Relaxed structures: NaHgSe

In NaHgSe, every Se atom was replaced by S or Te. Each began in the structure of NaHgSe, and the atoms and the lattice relaxed within its symmetry.

NaHgSe (C2/m), relaxed in WC (GPAW):
{"group": "C2/m", "cell": {"a": 7.285, "b": 5.363, "c": 8.429, "beta": 94.18}, "sites": [["Hg", "4i", 0.1268, 0.5, 0.3979], ["Na", "4i", 0.2427, 0.5, 0.8663], ["Se", "4i", 0.1234, 0, 0.7931]]}

NaHgSe (C2/m), relaxed in r2SCAN (GPAW):
{"group": "C2/m", "cell": {"a": 7.304, "b": 5.385, "c": 8.728, "beta": 93.48}, "sites": [["Hg", "4i", 0.1215, 0.5, 0.3956], ["Na", "4i", 0.2451, 0, 0.1311], ["Se", "4i", 0.1364, 0, 0.798]]}

NaHgS (C2/m), relaxed in WC (GPAW):
{"group": "C2/m", "cell": {"a": 6.918, "b": 5.162, "c": 8.502, "beta": 93.88}, "sites": [["Hg", "4i", 0.1258, 0.5, 0.3929], ["Na", "4i", 0.2442, 0, 0.1293], ["S", "4i", 0.1385, 0, 0.8001]]}

NaHgS (C2/m), relaxed in r2SCAN (GPAW):
{"group": "C2/m", "cell": {"a": 6.927, "b": 5.188, "c": 8.742, "beta": 92.84}, "sites": [["Hg", "4i", 0.1214, 0.5, 0.3905], ["Na", "4i", 0.2369, 0, 0.1262], ["S", "4i", 0.1483, 0, 0.8051]]}

NaHgS (C2/m), relaxed in HSE06 (VASP):
{"group": "C2/m", "cell": {"a": 7.162, "b": 5.171, "c": 9.151, "beta": 92.22}, "sites": [["Hg", "4i", 0.114, 0.5, 0.6152], ["Na", "4i", 0.2198, 0, 0.8784], ["S", "4i", 0.1645, 0, 0.1851]]}

NaHgTe (C2/m), relaxed in WC (GPAW):
{"group": "C2/m", "cell": {"a": 7.921, "b": 5.743, "c": 8.305, "beta": 93.28}, "sites": [["Hg", "4i", 0.128, 0.5, 0.4057], ["Na", "4i", 0.2248, 0.5, 0.8599], ["Te", "4i", 0.1082, 0, 0.785]]}

NaHgTe (C2/m), relaxed in r2SCAN (GPAW):
{"group": "C2/m", "cell": {"a": 7.96, "b": 5.768, "c": 8.763, "beta": 93.4}, "sites": [["Hg", "4i", 0.1211, 0.5, 0.4039], ["Na", "4i", 0.2439, 0.5, 0.8631], ["Te", "4i", 0.1249, 0, 0.7868]]}

NaHgTe (C2/m), relaxed in HSE06 (VASP) (doubtful: it relaxed to a cell whose proportions differ from the given one's by over 8%):
{"group": "C2/m", "cell": {"a": 8.245, "b": 5.705, "c": 9.095, "beta": 91.02}, "sites": [["Hg", "4i", 0.1152, 0.5, 0.6024], ["Na", "4i", 0.2432, 0, 0.8686], ["Te", "4i", 0.1355, 0, 0.2034]]}

NaHgS (C2/m), held on the lattice of NaHgSe, relaxed in PBEsol (VASP):
{"group": "C2/m", "cell": {"a": 7.323, "b": 5.363, "c": 8.407, "beta": 93.64}, "sites": [["Hg", "4i", 0.1204, 0.5, 0.3921], ["Na", "4i", 0.2259, 0, 0.1374], ["S", "4i", 0.155, 0, 0.8008]]}

NaHgS (C2/m), held on the lattice of NaHgSe, relaxed in WC (GPAW):
{"group": "C2/m", "cell": {"a": 7.286, "b": 5.363, "c": 8.427, "beta": 94.19}, "sites": [["Hg", "4i", 0.1207, 0.5, 0.3927], ["Na", "4i", 0.226, 0, 0.1367], ["S", "4i", 0.1541, 0, 0.7996]]}

NaHgS (C2/m), held on the lattice of NaHgSe, relaxed in r2SCAN (GPAW):
{"group": "C2/m", "cell": {"a": 7.308, "b": 5.385, "c": 8.723, "beta": 93.48}, "sites": [["Hg", "4i", 0.116, 0.5, 0.3909], ["Na", "4i", 0.2159, 0, 0.1322], ["S", "4i", 0.1657, 0, 0.8038]]}

NaHgS (C2/m), held on the lattice of NaHgSe, relaxed in TM (VASP) (doubtful: it relaxed to a cell whose proportions differ from the given one's by over 8%):
{"group": "C2/m", "cell": {"a": 6.939, "b": 5.498, "c": 8.265, "beta": 97.46}, "sites": [["Hg", "4i", 0.1342, 0.5, 0.4008], ["Na", "4i", 0.2413, 0.5, 0.8724], ["S", "4i", 0.1352, 0, 0.7937]]}

NaHgS (C2/m), held on the lattice of NaHgSe, relaxed in HSE06 (VASP) (doubtful: it relaxed to a cell whose proportions differ from the given one's by over 8%):
{"group": "C2/m", "cell": {"a": 7.545, "b": 5.36, "c": 9.121, "beta": 91.31}, "sites": [["Hg", "4i", 0.1096, 0.5, 0.614], ["Na", "4i", 0.2008, 0, 0.8737], ["S", "4i", 0.1808, 0, 0.1872]]}
